Relaxed structures: SnSe2

Shear strain was applied to SnSe2 between [11-20] and [0001]. The strain is the decrease of the right angle between them, in hundredths of a radian. Only the atoms relaxed in the strained cells.

SnSe2 (P-3m1), relaxed in LDA (our DFT code):
{"group": "P-3m1", "cell": {"a": 3.801, "c": 5.89}, "sites": [["Se", "2d", "1/3", "2/3", 0.2676], ["Sn", "1a", 0, 0, 0]]}

SnSe2 (P-3m1), +1.12% shear strain between [11-20] and [0001], relaxed in HSE06+D3 (VASP):
{"group": "P-1", "cell": {"a": 3.814, "b": 3.814, "c": 6.341, "alpha": 90.32, "beta": 90.32, "gamma": 120.0}, "sites": [["Se", "2i", 0.3373, 0.6706, 0.2462], ["Sn", "1a", 0, 0, 0]]}

SnSe2 (P-3m1), +1.12% shear strain between [11-20] and [0001], relaxed in rVV10 (VASP) (doubtful: it relaxed to a cell whose proportions differ from the given one's by over 8%):
{"group": "P-1", "cell": {"a": 3.941, "b": 3.941, "c": 6.057, "alpha": 90.32, "beta": 90.32, "gamma": 120.0}, "sites": [["Se", "2i", 0.3365, 0.6697, 0.2664], ["Sn", "1a", 0, 0, 0]]}

SnSe2 (P-3m1), +1.12% shear strain between [11-20] and [0001], relaxed in r2SCAN+D3(BJ) (our DFT code):
{"group": "P-1", "cell": {"a": 3.825, "b": 3.825, "c": 6.229, "alpha": 90.32, "beta": 90.32, "gamma": 120.0}, "sites": [["Se", "2i", 0.337, 0.6703, 0.2527], ["Sn", "1a", 0, 0, 0]]}

SnSe2 (P-3m1), +1.12% shear strain between [11-20] and [0001], relaxed in LDA (our DFT code):
{"group": "P-1", "cell": {"a": 3.801, "b": 3.801, "c": 5.891, "alpha": 90.32, "beta": 90.32, "gamma": 120.0}, "sites": [["Se", "2i", 0.3367, 0.67, 0.2676], ["Sn", "1a", 0, 0, 0]]}

SnSe2 (P-3m1), +1.12% shear strain between [11-20] and [0001], relaxed in optB88-vdW (CP2K):
{"group": "P-1", "cell": {"a": 3.938, "b": 3.938, "c": 6.128, "alpha": 90.32, "beta": 90.32, "gamma": 120.0}, "sites": [["Se", "2i", 0.3367, 0.67, 0.2622], ["Sn", "1a", 0, 0, 0]]}

SnSe2 (P-3m1), +2.25% shear strain between [11-20] and [0001], relaxed in HSE06+D3 (VASP):
{"group": "P-1", "cell": {"a": 3.814, "b": 3.814, "c": 6.341, "alpha": 90.65, "beta": 90.65, "gamma": 120.0}, "sites": [["Se", "2i", 0.3413, 0.6745, 0.2462], ["Sn", "1a", 0, 0, 0]]}

SnSe2 (P-3m1), +2.25% shear strain between [11-20] and [0001], relaxed in rVV10 (VASP) (doubtful: it relaxed to a cell whose proportions differ from the given one's by over 8%):
{"group": "P-1", "cell": {"a": 3.941, "b": 3.941, "c": 6.057, "alpha": 90.64, "beta": 90.64, "gamma": 120.0}, "sites": [["Se", "2i", 0.3397, 0.6728, 0.2664], ["Sn", "1a", 0, 0, 0]]}

SnSe2 (P-3m1), +2.25% shear strain between [11-20] and [0001], relaxed in r2SCAN+D3(BJ) (our DFT code):
{"group": "P-1", "cell": {"a": 3.825, "b": 3.825, "c": 6.229, "alpha": 90.65, "beta": 90.65, "gamma": 120.0}, "sites": [["Se", "2i", 0.3408, 0.674, 0.2527], ["Sn", "1a", 0, 0, 0]]}

SnSe2 (P-3m1), +2.25% shear strain between [11-20] and [0001], relaxed in LDA (our DFT code):
{"group": "P-1", "cell": {"a": 3.801, "b": 3.801, "c": 5.891, "alpha": 90.64, "beta": 90.64, "gamma": 120.0}, "sites": [["Se", "2i", 0.3402, 0.6733, 0.2676], ["Sn", "1a", 0, 0, 0]]}

SnSe2 (P-3m1), +2.25% shear strain between [11-20] and [0001], relaxed in optB88-vdW (CP2K):
{"group": "P-1", "cell": {"a": 3.938, "b": 3.938, "c": 6.128, "alpha": 90.64, "beta": 90.64, "gamma": 120.0}, "sites": [["Se", "2i", 0.34, 0.6732, 0.2622], ["Sn", "1a", 0, 0, 0]]}

SnSe2 (P-3m1), +3.38% shear strain between [11-20] and [0001], relaxed in HSE06+D3 (VASP):
{"group": "P-1", "cell": {"a": 3.814, "b": 3.814, "c": 6.341, "alpha": 90.97, "beta": 90.97, "gamma": 119.99}, "sites": [["Se", "2i", 0.3453, 0.6784, 0.2462], ["Sn", "1a", 0, 0, 0]]}

SnSe2 (P-3m1), +3.38% shear strain between [11-20] and [0001], relaxed in rVV10 (VASP) (doubtful: it relaxed to a cell whose proportions differ from the given one's by over 8%):
{"group": "P-1", "cell": {"a": 3.941, "b": 3.941, "c": 6.058, "alpha": 90.97, "beta": 90.97, "gamma": 119.99}, "sites": [["Se", "2i", 0.3429, 0.6759, 0.2665], ["Sn", "1a", 0, 0, 0]]}

SnSe2 (P-3m1), +3.38% shear strain between [11-20] and [0001], relaxed in r2SCAN+D3(BJ) (our DFT code):
{"group": "P-1", "cell": {"a": 3.825, "b": 3.825, "c": 6.229, "alpha": 90.97, "beta": 90.97, "gamma": 119.99}, "sites": [["Se", "2i", 0.3446, 0.6776, 0.2527], ["Sn", "1a", 0, 0, 0]]}

SnSe2 (P-3m1), +3.38% shear strain between [11-20] and [0001], relaxed in LDA (our DFT code):
{"group": "P-1", "cell": {"a": 3.801, "b": 3.801, "c": 5.892, "alpha": 90.97, "beta": 90.97, "gamma": 119.99}, "sites": [["Se", "2i", 0.3437, 0.6766, 0.2677], ["Sn", "1a", 0, 0, 0]]}

SnSe2 (P-3m1), +3.38% shear strain between [11-20] and [0001], relaxed in r2SCAN+rVV10 (VASP):
{"group": "P-1", "cell": {"a": 3.824, "b": 3.824, "c": 6.238, "alpha": 90.97, "beta": 90.97, "gamma": 119.99}, "sites": [["Se", "2i", 0.3446, 0.6777, 0.2528], ["Sn", "1a", 0, 0, 0]]}

SnSe2 (P-3m1), +3.38% shear strain between [11-20] and [0001], relaxed in optB88-vdW (CP2K):
{"group": "P-1", "cell": {"a": 3.938, "b": 3.938, "c": 6.129, "alpha": 90.97, "beta": 90.97, "gamma": 119.99}, "sites": [["Se", "2i", 0.3434, 0.6763, 0.2623], ["Sn", "1a", 0, 0, 0]]}
